Relaxed structures: Fe5Pt3Ni2

The amount of Pd in Fe5Pt3Ni2 was varied, by putting it in place of one Ni atom in cells of 40 and 20 atoms. In each cell the atoms and the lattice relaxed.

Fe5Pt3Ni2 (P4/mmm), spin-polarized, relaxed in PBEsol:
{"group": "P4/mmm", "cell": {"a": 2.631, "c": 17.976}, "sites": [["Fe", "1a", 0, 0, 0], ["Fe", "2g", 0, 0, 0.2108], ["Fe", "2g", 0, 0, 0.3947], ["Ni", "2h", 0.5, 0.5, 0.3028], ["Pt", "1d", 0.5, 0.5, 0.5], ["Pt", "2h", 0.5, 0.5, 0.1054]]}

Fe5Pt3Ni2 (P4/mmm), spin-polarized, relaxed in r2SCAN:
{"group": "P4/mmm", "cell": {"a": 2.676, "c": 18.051}, "sites": [["Fe", "1a", 0, 0, 0], ["Fe", "2g", 0, 0, 0.2107], ["Fe", "2g", 0, 0, 0.3948], ["Ni", "2h", 0.5, 0.5, 0.3028], ["Pt", "1d", 0.5, 0.5, 0.5], ["Pt", "2h", 0.5, 0.5, 0.1057]]}

Pd substituting for Ni in Fe5Pt3Ni2 (P4/mmm), 12.5% Pd, spin-polarized, relaxed in PBEsol:
{"group": "I4mm", "cell": {"a": 5.269, "c": 36.188}, "sites": [["Fe", "8c", 0.2433, 0.2433, 0.0512], ["Fe", "8c", 0.2436, 0.2436, 0.1461], ["Fe", "8c", 0.2488, 0.2488, 0.7507], ["Fe", "8c", 0.2491, 0.2491, 0.4466], ["Fe", "8c", 0.25, 0.25, 0.3554], ["Ni", "2a", 0, 0, 0.0986], ["Ni", "2a", 0, 0, 0.401], ["Ni", "2a", 0, 0, 0.9011], ["Ni", "4b", 0, 0.5, 0.0986], ["Ni", "4b", 0, 0.5, 0.401], ["Pd", "2a", 0, 0, 0.5986], ["Pt", "2a", 0, 0, 0.1991], ["Pt", "2a", 0, 0, 0.303], ["Pt", "2a", 0, 0, 0.4998], ["Pt", "2a", 0, 0, 0.6975], ["Pt", "2a", 0, 0, 0.8032], ["Pt", "2a", 0, 0, 0.9981], ["Pt", "4b", 0, 0.5, 0.1984], ["Pt", "4b", 0, 0.5, 0.3031], ["Pt", "4b", 0, 0.5, 0.4989]]}

Pd substituting for Ni in Fe5Pt3Ni2 (P4/mmm), 12.5% Pd, spin-polarized, relaxed in r2SCAN:
{"group": "I4mm", "cell": {"a": 5.365, "c": 36.216}, "sites": [["Fe", "8c", 0.2431, 0.2431, 0.0511], ["Fe", "8c", 0.2433, 0.2433, 0.1462], ["Fe", "8c", 0.2482, 0.2482, 0.4467], ["Fe", "8c", 0.2485, 0.2485, 0.7507], ["Fe", "8c", 0.2498, 0.2498, 0.8553], ["Ni", "2a", 0, 0, 0.0986], ["Ni", "2a", 0, 0, 0.4008], ["Ni", "2a", 0, 0, 0.9012], ["Ni", "4b", 0, 0.5, 0.0986], ["Ni", "4b", 0, 0.5, 0.4011], ["Pd", "2a", 0, 0, 0.5986], ["Pt", "2a", 0, 0, 0.1993], ["Pt", "2a", 0, 0, 0.3032], ["Pt", "2a", 0, 0, 0.5001], ["Pt", "2a", 0, 0, 0.6972], ["Pt", "2a", 0, 0, 0.8033], ["Pt", "2a", 0, 0, 0.9978], ["Pt", "4b", 0, 0.5, 0.1984], ["Pt", "4b", 0, 0.5, 0.3032], ["Pt", "4b", 0, 0.5, 0.4988]]}

Pd substituting for Ni in Fe5Pt3Ni2 (P4/mmm), 25% Pd, spin-polarized, relaxed in PBEsol:
20
Lattice="-2.6387 2.6387 0 -2.6387 -2.6387 0 2.6387 0 18.1839" pbc="T T T"
Fe -2.639 0 0.053
Fe 0 0 0.053
Pt -1.319 -1.319 1.942
Pt -1.319 1.319 1.945
Fe -2.639 0 3.83
Fe 0 0 3.83
Ni -1.319 -1.319 5.477
Ni -1.319 1.319 5.478
Fe -2.639 0 7.124
Fe 0 0 7.124
Pt -1.319 -1.319 9.015
Pt -1.319 1.319 9.008
Fe -2.639 0 10.898
Fe 0 0 10.898
Pd -1.319 -1.319 12.679
Ni -1.319 1.319 12.677
Fe -2.639 0 14.463
Fe 0 0 14.463
Pt -1.319 -1.319 16.345
Pt -1.319 1.319 16.351

Pd substituting for Ni in Fe5Pt3Ni2 (P4/mmm), 25% Pd, spin-polarized, relaxed in r2SCAN:
20
Lattice="-2.6839 2.6839 0 -2.6839 -2.6839 0 2.6839 0 18.2538" pbc="T T T"
Fe -2.684 0 0.056
Fe 0 0 0.056
Pt -1.342 -1.342 1.958
Pt -1.342 1.342 1.96
Fe -2.684 0 3.845
Fe 0 0 3.845
Ni -1.342 -1.342 5.498
Ni -1.342 1.342 5.5
Fe -2.684 0 7.151
Fe 0 0 7.151
Pt -1.342 -1.342 9.045
Pt -1.342 1.342 9.035
Fe -2.684 0 10.934
Fe 0 0 10.934
Pd -1.342 -1.342 12.727
Ni -1.342 1.342 12.726
Fe -2.684 0 14.522
Fe 0 0 14.522
Pt -1.342 -1.342 16.405
Pt -1.342 1.342 16.415
